Computed properties of Cs2AgAuCl5F (Fmm2)

Cs2AgAuCl5F was derived from Cs2AgAuF6 (I4/mmm) by replacing 83.3% of the F by Cl in an ordered pattern.

How was it computed?
VASP relaxed the cell in HSE06, with PBE PAW potentials (F, Cl, Ag, Cs_sv, Au), a 520 eV cutoff, Gaussian smearing of 0.02 eV, 25% exact exchange screened at 0.2 1/Å, and energies, forces and stresses corrected to twice the k-points along each axis by r2SCAN's change. A copy was also relaxed with r2SCAN (VASP).

Computing times, on virtual CPUs of a shared Intel Xeon server
Method | k-points | One run
HSE06 (VASP) | 3×3×3 | 4.6 min on 16 CPUs
r2SCAN (VASP) | 5×5×5 | 5.1 min on 6 CPUs
OFR2 (VASP) | 5×5×5 | 9.7 min on 2 CPUs
One run is the wall time to compute the 10-atom cell from scratch, at fixed geometry with those k-points, plus any analysis of its bands, orbitals and charges, which differs between methods. Semilocal runs correct the energies, forces and stresses of HSE06 (VASP) for a coarse k-mesh, and a single run's time leaves them out.

The HSE06 k-mesh is coarse, which can put its gap about 0.05 eV off.

What does the calculation predict?
Property | Method and value
Band gap (eV) | HSE06 gives 2.09, r2SCAN gives 0.82
Formation energy (eV/atom) | HSE06 gives −1.279, r2SCAN gives −1.423
Volume per atom (Å³) | HSE06 gives 30.50, r2SCAN gives 28.22
Harmonic-mean electron mass (m_e) | HSE06 gives 1.215, r2SCAN gives 0.663

In VASP, PBEsol gives a band gap of 0.70 eV (while in GPAW it gives 0.51 eV) and a harmonic-mean electron mass of 0.552 m_e (while in GPAW it gives 0.470 m_e).

What is known of its stability?
At 0 K, PBEsol in the program GPAW finds a vibration that is very soft or unstable.

Where are the atoms?
The crystal is orthorhombic (Fmm2). Its primitive cell in fractional coordinates:
a, b, c = 7.812, 7.812, 7.633 Å; α, β, γ = 123.72°, 123.72°, 85.14°
Cl 0.1979 0.1979 0.9815
Cl 0.7836 0.7836 0.9815
Cl 0.2877 0.2877 0.5754
Cl 0.2987 0.7325 0.0312
Cl 0.7325 0.2987 0.0312
F 0.7104 0.7104 0.4208
Ag 0.9775 0.9775 0.9549
Cs 0.7493 0.2493 0.4986
Cs 0.2493 0.7493 0.4986
Au 0.5131 0.5131 0.0263